Tetragonal V4MnGeSi2 from first principles

The starting structure is that of V10Ge3Si3 (Fmm2), with the V on one of its sites replaced by Mn, and the Ge on one of its sites replaced by Si.

VASP relaxed the atoms and the lattice in PBE, with PBE PAW potentials (Si, V_pv, Mn_pv, Ge_d), a 520 eV cutoff, Gaussian smearing of 0.1 eV and 6×6×6 k-points along the computed cell's own vectors. The spins are collinear and spin–orbit coupling is left out, so no moment has an orbital part. An atom's moment is the part within a sphere round it, so the atoms' moments needn't add up to the cell's. In a test, such moments on V to Ni lay typically 0.2 to 0.4 μB from measured ordered moments. In a test, a search of spin orders like the one below ended with antiparallel spins for three in four known antiferromagnets, and with parallel ones for seven in eight ferromagnets.

Computing times, on virtual CPUs of a shared server
Method | k-points | Work | Runs | Total CPU time
PBE (VASP) | 6×6×6 | 1 cell of 16 atoms, relaxed | 4 | 98 min
A total includes any relaxation, mostly from another method's geometry, and further runs for band edges, spin states, other properties or references, whose cells and meshes can differ.

The PBE formation energy is against the pure elements, each relaxed by the same method, and has no fitted corrections. In a test on known compounds, such values lay typically 0.05 eV per atom from measured enthalpies, and over 0.18 in one case of ten. It doesn't show whether the crystal is stable against other compounds.

Net spin moment of the 16-atom cell: PBE gives 2.66 μB
Formation energy: PBE gives −0.443 eV/atom
Volume: PBE gives 13.09 Å³ per atom

In PBE the state given has parallel spins, and no gap or one of under 0.1 eV. Its spins started with sizes of 2.5 μB on V and 4 μB on Mn. The crystal was first relaxed from a start with parallel spins, and one other pattern of signs was then tried at that geometry. The first state is the one given. The other had antiparallel spins that cancel, and lay 20 meV per atom of Mn above it. An order that wasn't tried may lie lower. The relaxation kept the symmetry of the atoms and their starting spins. Any distortions of under 0.02 Å were then averaged out. The crystal started in the space group Fmm2 and ended in I4/mcm.

The crystal is tetragonal (I4/mcm). Its 16-atom cell in extended XYZ format, in Å:
16
Lattice="4.8051 0 0 -2.4026 -6.6016 0 -2.4026 0 -6.6016" pbc="T T T"
Si 2.403 0 -2.107
Si 0 -2.107 0
Si 2.403 -4.495 0
Si 0 0 -4.495
V 2.403 -2.311 -1.246
V -2.403 -4.29 -5.355
V 0 -5.355 -4.29
V 0 -1.246 -2.311
V 2.403 -1.246 -4.29
V -2.403 -5.355 -2.311
V 0 -4.29 -1.246
V 0 -2.311 -5.355
Mn 1.201 0 0
Mn 3.604 0 0
Ge 1.201 -3.301 -3.301
Ge -1.201 -3.301 -3.301

Spin moments in μB, in the same order of atoms:
PBE: −0.01 −0.01 −0.01 −0.01 −0.04 −0.04 −0.04 −0.04 −0.04 −0.04 −0.04 −0.04 1.54 1.54 0.01 0.01